Relaxed structures: TiW

Biaxial strain was applied to TiW in the (001) plane. Positive strain is tensile. The atoms and the rest of the lattice relaxed, so that the only stress is the imposed one.

TiW (Pm-3m), relaxed in PBEsol (VASP):
{"group": "Pm-3m", "cell": {"a": 3.14}, "sites": [["Ti", "1a", 0, 0, 0], ["W", "1b", 0.5, 0.5, 0.5]]}

TiW (Pm-3m), relaxed in PW91 (ABINIT):
{"group": "Pm-3m", "cell": {"a": 3.178}, "sites": [["Ti", "1a", 0, 0, 0], ["W", "1b", 0.5, 0.5, 0.5]]}

TiW (Pm-3m), -1% biaxial strain in the (001) plane, relaxed in PBEsol (VASP):
{"group": "P4/mmm", "cell": {"a": 3.109, "c": 3.186}, "sites": [["Ti", "1a", 0, 0, 0], ["W", "1d", 0.5, 0.5, 0.5]]}

TiW (Pm-3m), -1% biaxial strain in the (001) plane, relaxed in PW91 (ABINIT):
{"group": "P4/mmm", "cell": {"a": 3.147, "c": 3.225}, "sites": [["Ti", "1a", 0, 0, 0], ["W", "1d", 0.5, 0.5, 0.5]]}

TiW (Pm-3m), -1% biaxial strain in the (001) plane, relaxed in PBE (CP2K):
{"group": "P4/mmm", "cell": {"a": 3.144, "c": 3.223}, "sites": [["Ti", "1a", 0, 0, 0], ["W", "1d", 0.5, 0.5, 0.5]]}

TiW (Pm-3m), -0.5% biaxial strain in the (001) plane, relaxed in PBEsol (VASP):
{"group": "P4/mmm", "cell": {"a": 3.124, "c": 3.162}, "sites": [["Ti", "1a", 0, 0, 0], ["W", "1d", 0.5, 0.5, 0.5]]}

TiW (Pm-3m), -0.5% biaxial strain in the (001) plane, relaxed in PW91 (ABINIT):
{"group": "P4/mmm", "cell": {"a": 3.162, "c": 3.201}, "sites": [["Ti", "1a", 0, 0, 0], ["W", "1d", 0.5, 0.5, 0.5]]}

TiW (Pm-3m), -0.5% biaxial strain in the (001) plane, relaxed in PBE (CP2K):
{"group": "P4/mmm", "cell": {"a": 3.16, "c": 3.198}, "sites": [["Ti", "1a", 0, 0, 0], ["W", "1d", 0.5, 0.5, 0.5]]}

TiW (Pm-3m), +0.5% biaxial strain in the (001) plane, relaxed in PBEsol (VASP):
{"group": "P4/mmm", "cell": {"a": 3.156, "c": 3.12}, "sites": [["Ti", "1a", 0, 0, 0], ["W", "1d", 0.5, 0.5, 0.5]]}

TiW (Pm-3m), +0.5% biaxial strain in the (001) plane, relaxed in PW91 (ABINIT):
{"group": "P4/mmm", "cell": {"a": 3.194, "c": 3.156}, "sites": [["Ti", "1a", 0, 0, 0], ["W", "1d", 0.5, 0.5, 0.5]]}

TiW (Pm-3m), +0.5% biaxial strain in the (001) plane, relaxed in PBE (CP2K):
{"group": "P4/mmm", "cell": {"a": 3.192, "c": 3.156}, "sites": [["Ti", "1a", 0, 0, 0], ["W", "1d", 0.5, 0.5, 0.5]]}

TiW (Pm-3m), +1% biaxial strain in the (001) plane, relaxed in PBEsol (VASP):
{"group": "P4/mmm", "cell": {"a": 3.172, "c": 3.098}, "sites": [["Ti", "1a", 0, 0, 0], ["W", "1d", 0.5, 0.5, 0.5]]}

TiW (Pm-3m), +1% biaxial strain in the (001) plane, relaxed in PW91 (ABINIT):
{"group": "P4/mmm", "cell": {"a": 3.21, "c": 3.133}, "sites": [["Ti", "1a", 0, 0, 0], ["W", "1d", 0.5, 0.5, 0.5]]}

TiW (Pm-3m), +1% biaxial strain in the (001) plane, relaxed in r2SCAN (VASP):
{"group": "P4/mmm", "cell": {"a": 3.201, "c": 3.124}, "sites": [["Ti", "1a", 0, 0, 0], ["W", "1d", 0.5, 0.5, 0.5]]}

TiW (Pm-3m), +1% biaxial strain in the (001) plane, relaxed in PBE (CP2K):
{"group": "P4/mmm", "cell": {"a": 3.208, "c": 3.133}, "sites": [["Ti", "1a", 0, 0, 0], ["W", "1d", 0.5, 0.5, 0.5]]}

TiW (Pm-3m), +1% biaxial strain in the (001) plane, other dimensions held, relaxed in PBEsol (VASP):
{"group": "P4/mmm", "cell": {"a": 3.172, "c": 3.14}, "sites": [["Ti", "1a", 0, 0, 0], ["W", "1d", 0.5, 0.5, 0.5]]}

TiW (Pm-3m), +1% biaxial strain in the (001) plane, other dimensions held, relaxed in PW91 (ABINIT):
{"group": "P4/mmm", "cell": {"a": 3.21, "c": 3.178}, "sites": [["Ti", "1a", 0, 0, 0], ["W", "1d", 0.5, 0.5, 0.5]]}

TiW (Pm-3m), +1% biaxial strain in the (001) plane, other dimensions held, relaxed in PBE (CP2K):
{"group": "P4/mmm", "cell": {"a": 3.208, "c": 3.176}, "sites": [["Ti", "1a", 0, 0, 0], ["W", "1d", 0.5, 0.5, 0.5]]}
